Relaxed structures: KH3Cu2P2O8F2

One point defect at a time was put into KH3Cu2P2O8F2: O vacancy (site 1 of 3); O vacancy (site 2 of 3). The perfect cell has 36 atoms. Its lattice was held, and the atoms relaxed.

KH3Cu2P2O8F2 (C2/m), spin-polarized, relaxed in r2SCAN+D3(BJ):
{"group": "C2/m", "cell": {"a": 9.048, "b": 6.308, "c": 7.747, "beta": 118.34}, "sites": [["Cu", "4f", 0.25, 0.25, 0.5], ["F", "4i", 0.1848, 0.5, 0.9967], ["H", "2c", 0, 0, 0.5], ["H", "4i", 0.1974, 0, 0.7107], ["K", "2a", 0, 0, 0], ["O", "4i", 0.1514, 0, 0.5696], ["O", "4i", 0.1877, 0.5, 0.6826], ["O", "8j", 0.0344, 0.2976, 0.2695], ["P", "4i", 0.0662, 0.5, 0.7631]]}

KH3Cu2P2O8F2 (C2/m), spin-polarized, relaxed in HSE06:
{"group": "C2/m", "cell": {"a": 9.114, "b": 6.432, "c": 7.935, "beta": 118.29}, "sites": [["Cu", "4f", 0.25, 0.25, 0.5], ["F", "4i", 0.1786, 0.5, 0.9852], ["H", "2c", 0, 0, 0.5], ["H", "4i", 0.1965, 0, 0.7017], ["K", "2a", 0, 0, 0], ["O", "4i", 0.1498, 0, 0.5644], ["O", "4i", 0.185, 0.5, 0.6815], ["O", "8j", 0.0373, 0.3021, 0.275], ["P", "4i", 0.0632, 0.5, 0.7584]]}

A neutral O vacancy (site 1 of 3) in KH3Cu2P2O8F2 (C2/m), 36-atom cell, spin-polarized, relaxed in r2SCAN:
35
Lattice="0 -6.3518 0 0.7641 3.1759 6.8948 -9.0826 0 -0.0826" pbc="T T T"
K -4.492 -3.176 -0.023
F -6.078 0 -0.031
K -0.014 0 0.029
F -1.637 -3.176 0.172
P -5.98 0 1.572
O -5.201 -5.074 1.847
P -1.52 -3.176 1.758
O -5.201 -1.278 1.847
H -7.491 -3.176 1.948
O -0.77 -4.482 2.014
O -0.77 -1.87 2.014
O -7.404 0 2.02
H -2.884 0 1.97
O -2.941 -3.176 2.244
O -7.617 -3.176 2.906
O -3.02 0 2.932
H -6.675 -3.176 3.329
H -2.137 0 3.34
Cu -4.217 -4.709 3.474
Cu -4.217 -1.643 3.474
Cu 0.351 -1.47 3.513
Cu 0.351 1.47 3.513
H -0.236 0 3.747
O -5.329 -3.176 3.935
O -5.427 0 4.678
O -0.87 -3.176 4.755
H -5.429 -3.176 4.896
O -3.063 -1.895 5.004
O -7.627 -1.273 4.971
O -7.627 1.273 4.971
O -3.063 1.895 5.004
P -6.832 0 5.21
P -2.279 -3.176 5.254
F -6.64 0 6.804
F -2.127 -3.176 6.862

A neutral O vacancy (site 1 of 3) in KH3Cu2P2O8F2 (C2/m), 36-atom cell, spin-polarized, relaxed in PBEsol:
35
Lattice="0 -6.3626 0 0.7316 3.1813 6.8635 -9.1146 0 -0.0359" pbc="T T T"
K -4.504 -3.181 -0.003
F -6.13 0 -0.02
F -2.892 0 -0.001
K -0.025 0 0.033
F -1.649 -3.181 0.183
P -6.017 0 1.593
P -1.53 -3.181 1.777
O -5.23 -5.074 1.851
O -5.23 -1.289 1.851
H -2.982 0 1.939
O -0.776 -4.499 2.019
H -7.538 -3.181 1.978
O -0.776 -1.864 2.019
O -7.446 0 2.053
O -2.959 -3.181 2.262
O -3.068 0 2.921
O -7.654 -3.181 2.951
H -2.151 0 3.286
H -6.682 -3.181 3.372
Cu -4.245 -4.718 3.473
Cu -4.245 -1.644 3.473
Cu 0.354 -1.481 3.497
Cu 0.354 1.481 3.497
H -0.23 0 3.732
O -5.356 -3.181 3.937
O -0.905 -3.181 4.739
O -5.477 0 4.686
H -5.422 -3.181 4.915
O -3.112 -1.891 5.007
O -7.69 -1.283 5.006
O -7.69 1.283 5.006
O -3.112 1.891 5.007
P -2.32 -3.181 5.242
P -6.886 0 5.229
F -6.685 0 6.832

A neutral O vacancy (site 1 of 3) in KH3Cu2P2O8F2 (C2/m), 36-atom cell, spin-polarized, relaxed in r2SCAN+D3(BJ):
35
Lattice="0 -6.3081 0 0.7731 3.1541 6.8273 -9.0474 0 -0.0975" pbc="T T T"
F -7.367 -3.154 -0.074
F -6.076 0 -0.063
K -4.477 -3.154 -0.031
F -2.867 0 -0.013
K -0.012 0 0.033
F -1.633 -3.154 0.131
P -5.96 0 1.538
P -1.513 -3.154 1.716
O -5.181 -5.031 1.806
O -5.181 -1.277 1.806
H -7.454 -3.154 1.898
H -2.841 0 1.932
O -0.765 -4.459 1.973
O -0.765 -1.849 1.973
O -7.379 0 2
O -2.931 -3.154 2.206
O -7.583 -3.154 2.856
O -2.994 0 2.892
H -6.642 -3.154 3.283
H -2.117 0 3.315
Cu -4.193 -4.679 3.431
Cu -4.193 -1.629 3.431
Cu 0.35 -1.459 3.482
Cu 0.35 1.459 3.482
H -0.248 0 3.73
O -5.307 -3.154 3.894
O -5.392 0 4.624
O -0.849 -3.154 4.702
H -5.415 -3.154 4.853
O -7.589 -1.272 4.926
O -7.589 1.272 4.926
O -3.038 -1.874 4.961
O -3.038 1.874 4.961
P -2.255 -3.154 5.208
P -6.795 0 5.161

A neutral O vacancy (site 1 of 3) in KH3Cu2P2O8F2 (C2/m), 36-atom cell, spin-polarized, relaxed in HSE06:
35
Lattice="0 -6.4323 0 0.7495 3.2161 6.9921 -9.1142 0 -0.0611" pbc="T T T"
K -4.506 -3.216 -0.011
F -6.061 0 0.018
K -0.016 0 0.011
F -1.654 -3.216 0.245
P -5.991 0 1.612
P -1.537 -3.216 1.825
O -5.217 -5.16 1.908
O -5.217 -1.272 1.908
H -7.508 -3.216 1.997
O -7.42 0 2.033
O -0.792 -4.52 2.081
O -0.792 -1.912 2.081
H -2.908 0 2.061
O -2.956 -3.216 2.306
O -7.629 -3.216 2.952
O -3.053 0 3.019
H -6.695 -3.216 3.371
H -2.179 0 3.433
Cu -4.249 -4.761 3.54
Cu -4.249 -1.672 3.54
Cu 0.364 -1.495 3.544
Cu 0.364 1.495 3.544
H -0.163 0 3.742
O -5.349 -3.216 3.991
O -0.908 -3.216 4.845
O -5.476 0 4.75
H -5.458 -3.216 4.946
O -7.675 -1.267 5.031
O -7.675 1.267 5.031
O -3.098 -1.939 5.073
O -3.098 1.939 5.073
P -2.316 -3.216 5.334
P -6.88 0 5.277
F -2.177 -3.216 6.932
F -6.697 0 6.861

A neutral O vacancy (site 2 of 3) in KH3Cu2P2O8F2 (C2/m), 36-atom cell, spin-polarized, relaxed in r2SCAN:
35
Lattice="0 -6.3518 0 0.7641 3.1759 6.8948 -9.0826 0 -0.0826" pbc="T T T"
K -4.57 -3.176 0.003
F -1.712 -3.176 0.025
F -6.211 0 -0.018
P -1.491 -3.176 1.614
P -6.177 0 1.683
O -0.701 -4.458 1.835
O -0.701 -1.894 1.835
O -5.295 -5.081 1.893
O -5.295 -1.271 1.893
H -2.906 0 1.892
H -7.479 -3.176 1.975
O -2.886 -3.176 2.176
O -7.615 -3.176 2.931
O -2.985 0 2.858
H -2.016 0 3.262
Cu -4.172 -1.582 3.403
Cu -4.172 1.582 3.403
Cu 0.37 -4.741 3.454
H -6.292 -3.176 3.544
Cu 0.37 -1.611 3.454
O -0.677 0 3.847
O -5.331 -3.176 3.968
O -0.864 -3.176 4.699
O -5.381 0 4.669
H -0.791 0 4.808
H -5.427 -3.176 4.936
O -7.573 -1.278 4.925
O -7.573 1.278 4.925
O -3.058 -1.895 4.954
O -3.058 1.895 4.954
P -2.28 -3.176 5.202
P -6.795 0 5.18
K -8.273 -3.176 6.783
F -2.106 -3.176 6.8
F -6.633 0 6.774

A neutral O vacancy (site 2 of 3) in KH3Cu2P2O8F2 (C2/m), 36-atom cell, spin-polarized, relaxed in PBEsol:
35
Lattice="0 -6.3626 0 0.7316 3.1813 6.8635 -9.1146 0 -0.0359" pbc="T T T"
K -4.592 -3.181 0.021
F -1.701 -3.181 0.005
P -1.49 -3.181 1.604
P -6.212 0 1.683
O -0.691 -4.472 1.819
O -0.691 -1.89 1.819
O -5.356 -5.077 1.925
O -5.356 -1.285 1.925
H -2.956 0 1.897
H -7.544 -3.181 2.001
O -2.894 -3.181 2.16
O -3.031 0 2.876
O -7.653 -3.181 2.975
H -2.022 0 3.283
Cu 0.345 -4.746 3.441
Cu -4.191 -1.589 3.41
Cu 0.345 -1.617 3.441
Cu -4.191 1.589 3.41
H -6.336 -3.181 3.549
O -0.718 0 3.822
O -5.343 -3.181 3.964
O -0.885 -3.181 4.68
O -5.446 0 4.687
H -0.811 0 4.799
H -5.419 -3.181 4.949
O -3.086 -1.889 4.972
O -7.654 -1.286 4.953
O -7.654 1.286 4.953
O -3.086 1.889 4.972
P -2.304 -3.181 5.2
P -6.864 0 5.198
K -8.336 -3.181 6.792
F -5.498 -3.181 6.831
F -2.108 -3.181 6.81
F -6.705 0 6.804

A neutral O vacancy (site 2 of 3) in KH3Cu2P2O8F2 (C2/m), 36-atom cell, spin-polarized, relaxed in r2SCAN+D3(BJ):
35
Lattice="0 -6.3081 0 0.7731 3.1541 6.8273 -9.0474 0 -0.0975" pbc="T T T"
K -4.55 -3.154 -0.003
F -1.71 -3.154 -0.009
F -6.207 0 -0.048
P -1.482 -3.154 1.579
P -6.166 0 1.654
O -0.693 -4.435 1.797
O -0.693 -1.873 1.797
H -2.885 0 1.85
O -5.282 -5.039 1.857
H -7.421 -3.154 1.92
O -5.282 -1.269 1.857
O -2.874 -3.154 2.146
O -2.968 0 2.814
O -7.568 -3.154 2.874
H -2.001 0 3.225
Cu 0.381 -4.711 3.413
Cu -4.153 -1.571 3.364
Cu 0.381 -1.597 3.413
Cu -4.153 1.571 3.364
H -6.266 -3.154 3.498
O -0.674 0 3.815
O -5.306 -3.154 3.931
O -0.845 -3.154 4.649
O -5.345 0 4.62
H -0.791 0 4.775
H -5.407 -3.154 4.899
O -3.034 -1.874 4.914
O -7.535 -1.277 4.875
O -7.535 1.277 4.875
O -3.034 1.874 4.914
P -6.758 0 5.131
P -2.257 -3.154 5.158
K -8.229 -3.154 6.704
F -6.594 0 6.724
F -2.076 -3.154 6.755

A neutral O vacancy (site 2 of 3) in KH3Cu2P2O8F2 (C2/m), 36-atom cell, spin-polarized, relaxed in HSE06:
35
Lattice="0 -6.4323 0 0.7495 3.2161 6.9921 -9.1142 0 -0.0611" pbc="T T T"
K -4.584 -3.216 0.021
F -1.718 -3.216 0.086
F -6.271 0 0.079
P -1.495 -3.216 1.665
P -6.17 0 1.755
O -5.271 -5.167 1.926
O -0.706 -4.493 1.888
O -0.706 -1.939 1.888
O -5.271 -1.265 1.926
H -2.946 0 1.969
H -7.539 -3.216 2.063
O -2.886 -3.216 2.23
O -3 0 2.933
O -7.66 -3.216 3.017
H -2.032 0 3.312
Cu 0.359 -4.795 3.512
Cu -4.198 -1.602 3.461
Cu 0.359 -1.637 3.512
Cu -4.198 1.602 3.461
H -6.328 -3.216 3.6
O -0.67 0 3.884
O -5.365 -3.216 4.01
O -5.42 0 4.733
O -0.901 -3.216 4.767
H -0.785 0 4.84
H -5.456 -3.216 4.973
O -3.095 -1.941 5.009
O -7.607 -1.275 4.996
O -7.607 1.275 4.996
O -3.095 1.941 5.009
P -6.83 0 5.25
P -2.315 -3.216 5.266
F -6.661 0 6.834
K -8.327 -3.216 6.897
F -2.149 -3.216 6.852
